Cu2HgSiS2Te2 (Fmm2)

Cu2HgSiS2Te2 was modelled from Cu2HgGeS2Te2 (Fmm2) by replacing Ge by Si.

The geometry is from r2SCAN (VASP, 500 eV cutoff) under symmetry constraints. Single-point runs followed with the hybrid HSE06 (VASP). Values from PBEsol (GPAW) and the machine-learned potential PET-OMAD-S follow a separate relaxation.

Computing times, on virtual CPUs of a shared Intel Xeon server
Method | k-points | One run
r2SCAN (VASP) | 8×8×8 | not given
r2SCAN (GPAW) | 8×8×8 | 8.8 min on 8 CPUs
PBEsol (GPAW) | 8×8×8 | 3 min on 6 CPUs
HSE06 (VASP) | 8×8×8 | not given
PET-OMAD-S | n/a | under 1 s on 1 CPU
One run is the wall time to compute the 8-atom cell from scratch, at fixed geometry with those k-points, plus any analysis of its bands, orbitals and charges, which differs between methods. HSE06 (VASP) takes its exact exchange from every second k-point along each axis.

Spin-orbit coupling is left out of the properties listed below, though the crystal holds Hg and Te. The formation energy's elemental references include the S8 molecule.

The crystal is orthorhombic (Fmm2). Its primitive cell in fractional coordinates:
a, b, c = 6.867, 6.857, 5.885 Å; α, β, γ = 64.7°, 64.52°, 50.78°
S 0.62 0.1917 0.38
S 0.1917 0.62 0.8083
Cu 0.4995 0.4995 0.0005
Cu 0.9995 0.9995 0.5005
Si 0.2954 0.2954 0.7046
Te 0.358 0.9166 0.0834
Te 0.9166 0.358 0.642
Hg 0.7676 0.7676 0.2324

Si has 2 S at 2.15 and 2 Te at 2.52 Å; Cu has 2 S at 2.34 and 2 Te at 2.58 Å; Hg has 2 S at 2.81 and 2 Te at 2.73 Å.

At 0 K, PET-OMAD-S finds no imaginary vibration in a supercell of 64 atoms.

Band gap (eV): r2SCAN gives 0.19, HSE06 gives 0.81, PBEsol gives 0.00
Formation energy (eV/atom): r2SCAN gives −0.281, PBEsol gives −0.228, PET-OMAD-S gives −0.214
Volume per atom (Å³): r2SCAN gives 23.62, PBEsol gives 23.01, PET-OMAD-S gives 22.95
Bulk modulus (GPa): PET-OMAD-S gives 60

The r2SCAN gap is so narrow that the bands may be crossed or inverted.